Relaxed structures: MgAg

In MgAg, every Ag atom was replaced by Li, Y or Au. Each began in the structure of MgAg, and the atoms and the lattice relaxed within its symmetry.

MgY (Pm-3m), relaxed in revPBE (Quantum ESPRESSO):
{"group": "Pm-3m", "cell": {"a": 3.836}, "sites": [["Mg", "1b", 0.5, 0.5, 0.5], ["Y", "1a", 0, 0, 0]]}

MgAu (Pm-3m), relaxed in LDA (SIESTA):
{"group": "Pm-3m", "cell": {"a": 3.214}, "sites": [["Au", "1a", 0, 0, 0], ["Mg", "1b", 0.5, 0.5, 0.5]]}

MgLi (Pm-3m), held on the lattice of MgAg, relaxed in PBEsol (VASP):
{"group": "Pm-3m", "cell": {"a": 3.282}, "sites": [["Li", "1a", 0, 0, 0], ["Mg", "1b", 0.5, 0.5, 0.5]]}

MgLi (Pm-3m), held on the lattice of MgAg, relaxed in revPBE (Quantum ESPRESSO):
{"group": "Pm-3m", "cell": {"a": 3.367}, "sites": [["Li", "1a", 0, 0, 0], ["Mg", "1b", 0.5, 0.5, 0.5]]}

MgLi (Pm-3m), held on the lattice of MgAg, relaxed in r2SCAN (VASP):
{"group": "Pm-3m", "cell": {"a": 3.3}, "sites": [["Li", "1a", 0, 0, 0], ["Mg", "1b", 0.5, 0.5, 0.5]]}

MgLi (Pm-3m), held on the lattice of MgAg, relaxed in LDA (SIESTA):
{"group": "Pm-3m", "cell": {"a": 3.232}, "sites": [["Li", "1a", 0, 0, 0], ["Mg", "1b", 0.5, 0.5, 0.5]]}
